Relaxed structures: Au2GaAl3

Hydrostatic pressure was applied to Au2GaAl3. The atoms and the lattice relaxed at each pressure.

Au2GaAl3 (Pmmm), unstable to distortion according to a learned potential, relaxed in PBE (VASP):
{"group": "Pmmm", "cell": {"a": 3.675, "b": 4.025, "c": 7.862}, "sites": [["Al", "1f", 0.5, 0.5, 0], ["Al", "2s", 0.5, 0, 0.2508], ["Au", "1a", 0, 0, 0], ["Au", "1c", 0, 0, 0.5], ["Ga", "1h", 0.5, 0.5, 0.5]]}

Au2GaAl3 (Pmmm), at 3 GPa, relaxed in PBE (VASP):
{"group": "Pmmm", "cell": {"a": 3.651, "b": 3.969, "c": 7.745}, "sites": [["Al", "1f", 0.5, 0.5, 0], ["Al", "2s", 0.5, 0, 0.2511], ["Au", "1a", 0, 0, 0], ["Au", "1c", 0, 0, 0.5], ["Ga", "1h", 0.5, 0.5, 0.5]]}

Au2GaAl3 (Pmmm), at 6 GPa, relaxed in PBE (VASP):
{"group": "Pmmm", "cell": {"a": 3.629, "b": 3.921, "c": 7.65}, "sites": [["Al", "1f", 0.5, 0.5, 0], ["Al", "2s", 0.5, 0, 0.2513], ["Au", "1a", 0, 0, 0], ["Au", "1c", 0, 0, 0.5], ["Ga", "1h", 0.5, 0.5, 0.5]]}

Au2GaAl3 (Pmmm), at 9 GPa, relaxed in PBE (VASP):
{"group": "Pmmm", "cell": {"a": 3.613, "b": 3.881, "c": 7.564}, "sites": [["Al", "1f", 0.5, 0.5, 0], ["Al", "2s", 0.5, 0, 0.2513], ["Au", "1a", 0, 0, 0], ["Au", "1c", 0, 0, 0.5], ["Ga", "1h", 0.5, 0.5, 0.5]]}
